Crystal record: MnFeCoNi9 (P4mm)

MnFeCoNi9 was modelled from MnFePtNi9 (P4mm; itself made from Ni3Fe by substitution) by replacing Pt by Co.

Method
Structure relaxed by PBE in the program GPAW. Relaxed separately: the machine-learned potential PET-OMat-S and SCAN (VASP).

Computing times, on virtual CPUs of a shared server
Method | k-points | One run
PBE (GPAW) | 9×9×3 | 8.2 min on 8 CPUs
SCAN (VASP) | 9×9×3 | not given
PET-OMat-S | n/a | under 1 s on 1 CPU
One run is the wall time to compute the 12-atom cell from scratch, at fixed geometry with those k-points, plus any analysis of its bands, orbitals and charges, which differs between methods.

The density of states is a broadened average over interpolated bands, and can be 20% or more from the value at the Fermi level itself. The formation energy's elemental references include antiferromagnetic fcc Mn. The spins were started parallel, and another order may lie lower.

Structure
data_MnFeCoNi9
_symmetry_space_group_name_H-M 'P4mm'
_symmetry_Int_Tables_number 99
_cell_length_a 3.544
_cell_length_b 3.544
_cell_length_c 10.661
_cell_angle_alpha 90
_cell_angle_beta 90
_cell_angle_gamma 90
loop_
_atom_site_label
_atom_site_fract_x
_atom_site_fract_y
_atom_site_fract_z
Mn1 0 0 0.9998
Fe1 0 0 0.3339
Ni1 0 0.5 0.1697
Ni2 0.5 0.5 0.9993
Ni3 0 0.5 0.5011
Ni4 0.5 0.5 0.3354
Ni5 0 0.5 0.829
Ni6 0.5 0.5 0.6654
Co1 0 0 0.6665

Stability
At 0 K, PET-OMat-S finds no imaginary vibration in a supercell of 48 atoms.

Properties
Property | PBE | PET-OMat-S | SCAN
Formation energy (eV/atom) | −0.063 | −0.065 | n/a
Spin moment per atom (μB) | 1.12 | n/a | 1.27
Volume per atom (Å³) | 11.16 | 11.04 | 10.74
Bulk modulus (GPa) | n/a | 175 | n/a
Density of states within 0.4 eV of E_F (states/eV per atom) | 1.06 | n/a | 0.65

It has no band gap in PBE, and the states at the Fermi level are mainly Ni d. Local-orbital PBE in the program CP2K has no result, as it didn't converge within the allowed steps.